Relaxed structures: CoNiCu3

Films of CoNiCu3 with (110) faces were cut to different thicknesses. Each has the bulk's composition, and bare surfaces. The in-plane lattice was held at the bulk's, and all atoms relaxed.

CoNiCu3 (I4mm), spin-polarized, relaxed in PBEsol:
{"group": "I4mm", "cell": {"a": 2.479, "c": 17.778}, "sites": [["Co", "2a", 0, 0, 0.604], ["Cu", "2a", 0, 0, 0.0021], ["Cu", "2a", 0, 0, 0.3996], ["Cu", "2a", 0, 0, 0.7975], ["Ni", "2a", 0, 0, 0.1968]]}

The (110) surface of CoNiCu3 (I4mm), 3.5 Å film, spin-polarized, relaxed in r2SCAN:
10
Lattice="9.1439 0.0096 0 -0.6809 3.4529 0 0 0 14.753" pbc="T T F"
Cu 1.776 0.35 6.528
Cu -0.335 1.727 6.51
Cu 3.2 2.425 6.512
Ni 5.301 1.045 6.562
Co 6.643 3.104 6.585
Cu 0.005 0.001 8.243
Cu 3.541 0.698 8.241
Co 6.984 1.377 8.168
Cu 1.435 2.077 8.225
Ni 4.961 2.772 8.191

The (110) surface of CoNiCu3 (I4mm), 3.5 Å film, spin-polarized, relaxed in PBEsol:
10
Lattice="9.06 -0.0002 0 -0.6783 3.4399 0 0 0 14.753" pbc="T T F"
Cu 1.764 0.348 6.518
Cu -0.326 1.722 6.514
Cu 3.169 2.412 6.512
Ni 5.239 1.033 6.554
Co 6.579 3.084 6.645
Co 6.918 1.364 8.108
Cu 0.013 0.003 8.238
Cu 3.508 0.692 8.241
Cu 1.425 2.068 8.235
Ni 4.899 2.753 8.199

The (110) surface of CoNiCu3 (I4mm), 5.3 Å film, spin-polarized, relaxed in r2SCAN:
15
Lattice="9.1439 0.0096 0 -0.6809 3.4529 0 0 0 16.506" pbc="T T F"
Cu 1.771 0.349 6.502
Cu 8.789 1.733 6.5
Cu 3.221 2.429 6.499
Ni 5.313 1.048 6.572
Co 6.637 3.102 6.551
Cu 0.01 0.002 8.253
Cu 3.522 0.695 8.253
Co 7.005 1.381 8.253
Cu 1.434 2.076 8.253
Ni 4.954 2.771 8.253
Ni 5.313 1.048 9.934
Cu 1.771 0.349 10.004
Cu 8.789 1.733 10.006
Cu 3.221 2.429 10.007
Co 6.637 3.102 9.955

The (110) surface of CoNiCu3 (I4mm), 5.3 Å film, spin-polarized, relaxed in PBEsol:
15
Lattice="9.06 -0.0002 0 -0.6783 3.4399 0 0 0 16.506" pbc="T T F"
Cu 1.755 0.346 6.505
Ni 5.296 1.044 6.548
Cu 8.682 1.712 6.513
Cu 3.2 2.418 6.496
Co 6.547 3.078 6.606
Cu 0.003 0.001 8.253
Cu 3.511 0.692 8.253
Co 6.927 1.366 8.253
Cu 1.425 2.068 8.253
Ni 4.905 2.754 8.253
Co 6.547 3.078 9.9
Cu 1.755 0.346 10.001
Ni 5.296 1.044 9.958
Cu 8.682 1.712 9.993
Cu 3.2 2.418 10.01

The (110) surface of CoNiCu3 (I4mm), 7.0 Å film, spin-polarized, relaxed in r2SCAN:
20
Lattice="9.1439 0.0096 0 -0.6809 3.4529 0 0 0 18.259" pbc="T T F"
Cu 1.769 0.349 6.485
Cu 8.765 1.728 6.51
Cu 3.238 2.432 6.491
Ni 5.335 1.052 6.577
Co 6.629 3.101 6.556
Cu 0.008 0.002 8.245
Cu 3.529 0.696 8.229
Cu 1.439 2.077 8.213
Co 6.982 1.377 8.261
Ni 4.962 2.772 8.258
Cu 1.78 0.351 10.046
Ni 5.302 1.046 10.001
Cu -0.332 1.728 10.014
Cu 3.189 2.422 10.03
Co 6.641 3.103 9.998
Co 6.969 1.374 11.703
Ni 4.994 2.778 11.682
Cu 8.425 3.455 11.749
Cu 3.578 0.706 11.768
Cu 1.429 2.075 11.774

The (110) surface of CoNiCu3 (I4mm), 7.0 Å film, spin-polarized, relaxed in PBEsol:
20
Lattice="9.06 -0.0002 0 -0.6783 3.4399 0 0 0 18.259" pbc="T T F"
Cu 1.751 0.345 6.484
Cu 8.682 1.712 6.509
Cu 3.205 2.419 6.492
Ni 5.284 1.042 6.568
Co 6.564 3.081 6.64
Cu 3.505 0.691 8.229
Co 6.922 1.365 8.226
Cu 1.421 2.067 8.218
Ni 4.917 2.756 8.268
Cu 8.379 3.439 8.251
Cu 1.761 0.347 10.041
Ni 5.256 1.036 9.991
Cu 8.718 1.719 10.008
Cu 3.166 2.411 10.03
Co 6.583 3.085 10.033
Co 6.903 1.361 11.619
Ni 4.945 2.762 11.691
Cu 8.343 3.432 11.75
Cu 3.544 0.699 11.767
Cu 1.412 2.065 11.775
